Relaxed structures: LaCoPO

The outermost plane of La on both faces of a (100) film of LaCoPO was replaced by Y, Nd or Lu. The film has 20 atoms in its cell. They relaxed, at the in-plane lattice that an earlier step gave it.

A (100) film of LaCoPO, about 10 Å thick, spin-polarized, relaxed in PBEsol:
20
Lattice="3.8963 0 0 0 8.3363 0 0 0 20.7853" pbc="T T F"
O 1.948 4.539 6.299
P 0 0.684 6.541
La 0 5.645 6.495
Co 1.948 0.071 7.024
La 1.948 2.96 8.165
O 0 4.188 8.281
P 1.948 7.121 8.664
Co 0 8.243 8.658
Co 1.948 0.073 10.393
P 0 1.15 10.393
O 1.948 3.963 10.393
La 0 5.27 10.393
P 1.948 7.121 12.121
Co 0 8.243 12.127
O 0 4.188 12.504
La 1.948 2.96 12.62
Co 1.948 0.071 13.761
P 0 0.684 14.245
La 0 5.645 14.29
O 1.948 4.539 14.486

A (100) film of LaCoPO, about 10 Å thick, with Y for the outermost La, relaxed in PBEsol:
20
Lattice="3.8963 0 0 0 8.3363 0 0 0 21.1892" pbc="T T F"
O 1.948 4.727 6.572
P 0 0.567 6.721
Y 0 5.663 6.874
Co 1.948 0.009 7.238
La 1.948 2.995 8.324
O 0 4.201 8.47
P 1.948 7.092 8.899
Co 0 8.21 8.874
Co 1.948 0.083 10.595
P 0 1.151 10.595
O 1.948 3.938 10.595
La 0 5.26 10.595
P 1.948 7.092 12.291
Co 0 8.21 12.315
O 0 4.201 12.719
La 1.948 2.995 12.865
Co 1.948 0.009 13.951
Y 0 5.663 14.315
P 0 0.567 14.468
O 1.948 4.727 14.617

A (100) film of LaCoPO, about 10 Å thick, with Y for the outermost La, relaxed in r2SCAN:
20
Lattice="3.8963 0 0 0 8.3363 0 0 0 21.1892" pbc="T T F"
O 1.948 4.721 6.491
P 0 0.561 6.666
Y 0 5.661 6.797
Co 1.948 -0.001 7.187
La 1.948 2.99 8.274
O 0 4.211 8.426
Co 0 8.23 8.849
P 1.948 7.116 8.866
Co 1.948 0.07 10.595
P 0 1.137 10.595
O 1.948 3.928 10.595
La 0 5.245 10.595
P 1.948 7.116 12.323
Co 0 8.23 12.34
O 0 4.211 12.763
La 1.948 2.99 12.915
Co 1.948 -0.001 14.002
Y 0 5.661 14.392
P 0 0.561 14.524
O 1.948 4.721 14.698

A (100) film of LaCoPO, about 10 Å thick, with Nd for the outermost La, spin-polarized, relaxed in PBEsol:
20
Lattice="3.8963 0 0 0 8.3363 0 0 0 21.1892" pbc="T T F"
O 1.948 4.634 6.547
P 0 0.639 6.739
Nd 0 5.656 6.784
Co 1.948 0.044 7.223
La 1.948 2.966 8.359
O 0 4.184 8.482
P 1.948 7.107 8.874
Co 0 8.231 8.865
Co 1.948 0.075 10.595
P 0 1.154 10.595
O 1.948 3.944 10.595
La 0 5.265 10.595
P 1.948 7.107 12.316
Co 0 8.231 12.324
O 0 4.184 12.708
La 1.948 2.966 12.83
Co 1.948 0.044 13.966
P 0 0.639 14.45
Nd 0 5.656 14.406
O 1.948 4.634 14.642

A (100) film of LaCoPO, about 10 Å thick, with Lu for the outermost La, relaxed in PBEsol:
20
Lattice="3.8963 0 0 0 8.3363 0 0 0 21.1892" pbc="T T F"
O 1.948 4.799 6.607
P 0 0.513 6.705
Lu 0 5.681 6.936
Co 1.948 8.314 7.235
La 1.948 3.007 8.317
O 0 4.212 8.462
P 1.948 7.079 8.91
Co 0 8.196 8.872
Co 1.948 0.088 10.595
P 0 1.148 10.595
O 1.948 3.931 10.595
La 0 5.266 10.595
P 1.948 7.079 12.279
Co 0 8.196 12.317
O 0 4.212 12.727
La 1.948 3.007 12.872
Co 1.948 8.314 13.955
Lu 0 5.681 14.253
P 0 0.513 14.484
O 1.948 4.799 14.582

A (100) film of LaCoPO, about 10 Å thick, with Lu for the outermost La, relaxed in r2SCAN:
20
Lattice="3.8963 0 0 0 8.3363 0 0 0 21.1892" pbc="T T F"
O 1.948 4.798 6.526
P 0 0.528 6.666
Lu 0 5.677 6.863
Co 1.948 8.306 7.191
La 1.948 2.998 8.262
O 0 4.224 8.416
P 1.948 7.098 8.877
Co 0 8.209 8.852
Co 1.948 0.066 10.595
P 0 1.13 10.595
O 1.948 3.917 10.595
La 0 5.245 10.595
P 1.948 7.098 12.312
Co 0 8.209 12.337
O 0 4.224 12.773
La 1.948 2.998 12.927
Co 1.948 8.306 13.999
Lu 0 5.677 14.326
P 0 0.528 14.524
O 1.948 4.798 14.663
